Relaxed structures: W2GeSi3

One point defect at a time was put into W2GeSi3: Si vacancy (site 1 of 3); Ge vacancy; W vacancy (next to 2 Ge and 8 Si). The perfect cell has 24 atoms. Its lattice was held, and the atoms relaxed.

W2GeSi3 (P21/m), relaxed in PBEsol:
{"group": "P2_1/m", "cell": {"a": 4.563, "b": 4.567, "c": 7.912, "beta": 90.04}, "sites": [["Ge", "2e", 0.1259, 0.75, 0.7094], ["Si", "2e", 0.1254, 0.75, 0.0458], ["Si", "2e", 0.3697, 0.25, 0.4611], ["Si", "2e", 0.3817, 0.25, 0.7949], ["W", "2e", 0.1304, 0.75, 0.3741], ["W", "2e", 0.3734, 0.25, 0.1217]]}

A neutral Si vacancy (site 1 of 3) in W2GeSi3 (P21/m), 24-atom cell, relaxed in r2SCAN:
23
Lattice="-4.563 4.5837 -0.0072 -4.563 -4.5837 -0.0072 4.512 0 7.9375" pbc="T T T"
Si -3.974 -3.471 0.318
Si -3.974 1.179 0.318
W -2.875 -1.146 0.949
W -2.869 3.438 1.025
Si -6.314 1.148 1.626
Si -1.751 1.144 1.633
Ge -5.142 -1.146 2.271
Ge -0.619 -1.146 2.296
W -3.991 -3.441 2.944
W -3.991 1.149 2.944
Si -2.899 3.438 3.663
Si -2.933 -1.146 3.781
Si -1.721 -3.384 4.316
Si -1.721 1.092 4.316
W -0.563 -1.146 4.926
W -0.695 3.438 4.919
Ge -3.978 1.012 5.636
Ge 0.585 1.279 5.643
Si 1.657 -1.146 6.313
W 2.832 1.096 6.988
W -1.731 1.196 6.981
Si -0.733 -1.146 7.487
Si -0.543 3.438 7.496

A neutral Si vacancy (site 1 of 3) in W2GeSi3 (P21/m), 24-atom cell, relaxed in PBEsol:
23
Lattice="-4.5634 4.5674 -0.0167 -4.5634 -4.5674 -0.0167 4.529 0 7.9286" pbc="T T T"
Si -3.979 -3.452 0.31
Si -3.979 1.168 0.31
W -2.873 -1.142 0.941
W -2.868 3.426 1.012
Si -6.309 1.143 1.61
Si -1.745 1.14 1.627
Ge -5.139 -1.142 2.252
Ge -0.618 -1.142 2.288
W -3.985 -3.429 2.929
W -3.985 1.145 2.929
Si -2.892 3.426 3.645
Si -2.922 -1.142 3.776
Si -1.71 -3.377 4.299
Si -1.71 1.093 4.299
W -0.556 -1.142 4.915
W -0.687 3.426 4.906
Ge -3.961 1.001 5.618
Ge 0.602 1.282 5.634
Si 1.664 -1.142 6.299
W 2.846 1.093 6.976
W -1.718 1.19 6.959
Si -0.721 -1.142 7.468
Si -0.518 3.426 7.475

A neutral Ge vacancy in W2GeSi3 (P21/m), 24-atom cell, relaxed in r2SCAN:
23
Lattice="-4.563 4.5837 -0.0072 -4.563 -4.5837 -0.0072 4.512 0 7.9375" pbc="T T T"
Si -4.007 -3.492 0.405
Si -4.007 1.201 0.405
W -7.391 -1.146 0.932
W -2.916 -1.146 0.929
Si -1.706 1.01 1.643
Si -6.269 1.282 1.636
Ge -5.192 -1.146 2.317
W -3.976 -3.405 2.971
W -3.976 1.113 2.971
Si -2.808 -1.146 3.562
Si -3.017 3.438 3.57
Si -1.693 -3.402 4.219
Si -1.693 1.11 4.219
W -0.63 -1.146 5.007
W -0.634 3.438 4.968
Ge -4.022 1.14 5.623
Ge 0.541 1.152 5.63
Si -2.883 -1.146 6.288
Si 1.709 -1.146 6.274
W -1.749 -3.431 6.956
W -1.749 1.139 6.956
Si -0.616 -1.146 7.578
Si -0.659 3.438 7.708

A neutral Ge vacancy in W2GeSi3 (P21/m), 24-atom cell, relaxed in PBEsol:
23
Lattice="-4.5634 4.5674 -0.0167 -4.5634 -4.5674 -0.0167 4.529 0 7.9286" pbc="T T T"
Si -4.003 -3.475 0.389
Si -4.003 1.191 0.389
W -7.392 -1.142 0.917
W -2.915 -1.142 0.919
Si -1.694 0.997 1.643
Si -6.258 1.286 1.626
Ge -5.191 -1.142 2.301
W -3.973 -3.395 2.956
W -3.973 1.111 2.956
Si -2.788 -1.142 3.536
Si -3.014 3.426 3.551
Si -1.691 -3.398 4.213
Si -1.691 1.115 4.213
W -0.622 -1.142 4.99
W -0.623 3.426 4.955
Ge -4.01 1.137 5.6
Ge 0.554 1.147 5.617
Si -2.876 -1.142 6.263
Si 1.72 -1.142 6.258
W -1.735 -3.419 6.935
W -1.735 1.136 6.935
Si -0.602 -1.142 7.561
Si -0.64 3.426 7.702

A neutral W vacancy (next to 2 Ge and 8 Si) in W2GeSi3 (P21/m), 24-atom cell, relaxed in r2SCAN:
23
Lattice="-4.563 4.5837 -0.0072 -4.563 -4.5837 -0.0072 4.512 0 7.9375" pbc="T T T"
Si -3.959 -3.399 0.38
Si -3.959 1.107 0.38
W -7.426 -1.146 0.962
Si -1.791 1.105 1.614
Si -6.354 1.187 1.606
Ge -5.049 -1.146 2.217
Ge -0.643 -1.146 2.265
W -4.004 -3.445 2.96
W -4.004 1.153 2.96
Si -2.889 3.438 3.632
Si -2.929 -1.146 3.661
Si -1.724 -3.462 4.253
Si -1.724 1.171 4.253
W -0.626 -1.146 4.963
W -0.622 3.438 4.965
Ge -4.015 1.14 5.619
Ge 0.548 1.152 5.626
Si -2.87 -1.146 6.307
Si 1.72 -1.146 6.43
W -1.743 1.147 6.969
W 2.82 1.145 6.977
Si -0.639 -1.146 7.563
Si -0.621 3.438 7.558

A neutral W vacancy (next to 2 Ge and 8 Si) in W2GeSi3 (P21/m), 24-atom cell, relaxed in PBEsol:
23
Lattice="-4.5634 4.5674 -0.0167 -4.5634 -4.5674 -0.0167 4.529 0 7.9286" pbc="T T T"
Si -3.958 -3.376 0.368
Si -3.958 1.093 0.368
W -7.424 -1.142 0.944
Si -1.787 1.095 1.607
Si -6.35 1.189 1.59
Ge -5.049 -1.142 2.203
Ge -0.637 -1.142 2.259
W -3.999 -3.433 2.946
W -3.999 1.15 2.946
Si -2.918 -1.142 3.634
Si -2.878 3.426 3.619
Si -1.717 -3.45 4.243
Si -1.717 1.166 4.243
W -0.615 -1.142 4.949
W -0.612 3.426 4.952
Ge -4.001 1.135 5.597
Ge 0.562 1.148 5.614
Si -2.861 -1.142 6.283
Si 1.73 -1.142 6.421
W -1.728 1.142 6.947
W 2.835 1.142 6.964
Si -0.621 -1.142 7.545
Si -0.608 3.426 7.548
